Hexagonal Ti3V3GeSi2 from first principles

This crystal was derived from Ti3Co3GeSi2 (P-62m; itself made from TiCoSi by substitution) by replacing Co by V.

We optimised the atoms and lattice with plane-wave PBE in VASP, keeping the symmetry. For comparison we relaxed it with the machine-learned potential PET-OMat-S.

Computing times, on virtual CPUs of a shared server
Method | k-points | One run
PBE (VASP) | 6×6×8 | 4.7 min on 2 CPUs
PET-OMat-S | n/a | under 1 s on 1 CPU
One run is the wall time to compute the 9-atom cell from scratch, at fixed geometry with those k-points, plus any analysis of its bands, orbitals and charges, which differs between methods.

The cell's proportions changed by 24% as it relaxed. The density of states is a broadened average over interpolated bands, and can be 20% or more from the value at the Fermi level itself. The spins were started parallel, and another order may lie lower.

Property | Method and value
Formation energy (eV/atom) | PBE gives −0.539, PET-OMat-S gives −0.547
Spin moment per atom (μB) | PBE gives 0.18
Volume per atom (Å³) | PBE gives 14.82, PET-OMat-S gives 14.80
Bulk modulus (GPa) | PET-OMat-S gives 156
Density of states at E_F (states/eV per atom) | PBE gives 1.01

It has no band gap in PBE, and the states at the Fermi level are mainly V d and Ti d.

At 0 K, PET-OMat-S finds no imaginary vibration in a supercell of 18 atoms.

The crystal is hexagonal (P-62m). Its primitive cell in JSON:
{"lattice_angstrom": [[5.8282, 3.3649, 0.0], [-5.8282, 3.3649, 0.0], [0.0, 0.0, 3.3994]], "species": ["Si", "Si", "Ti", "Ti", "Ti", "V", "V", "V", "Ge"], "fractional": [[0.6667, 0.3333, 0.0], [0.3333, 0.6667, 0.0], [0.5936, 0.5936, 0.5], [0.4064, 0.0, 0.5], [0.0, 0.4064, 0.5], [0.7348, 0.0, 0.0], [0.2652, 0.2652, 0.0], [0.0, 0.7348, 0.0], [0.0, 0.0, 0.5]]}